Relaxed structures: NiSi

In NiSi, every Si atom was replaced by Al or Ge. Each began in the structure of NiSi, and the atoms and the lattice relaxed within its symmetry.

NiAl (Pmmn), relaxed in PBE (VASP):
{"group": "Pmmn", "origin": 2, "cell": {"a": 2.74, "b": 3.615, "c": 5.098}, "sites": [["Al", "2a", 0.25, 0.25, 0.8384], ["Ni", "2a", 0.25, 0.25, 0.3513]]}

NiGe (Pmmn), relaxed in PBE (VASP):
{"group": "Pmmn", "origin": 2, "cell": {"a": 3.283, "b": 3.369, "c": 4.852}, "sites": [["Ge", "2a", 0.25, 0.25, 0.1675], ["Ni", "2a", 0.25, 0.25, 0.6574]]}

NiAl (Pmmn), held on the lattice of NiSi, relaxed in PBE (VASP):
{"group": "Pmmn", "origin": 2, "cell": {"a": 3.039, "b": 3.259, "c": 4.727}, "sites": [["Al", "2a", 0.25, 0.25, 0.8449], ["Ni", "2a", 0.25, 0.25, 0.3534]]}
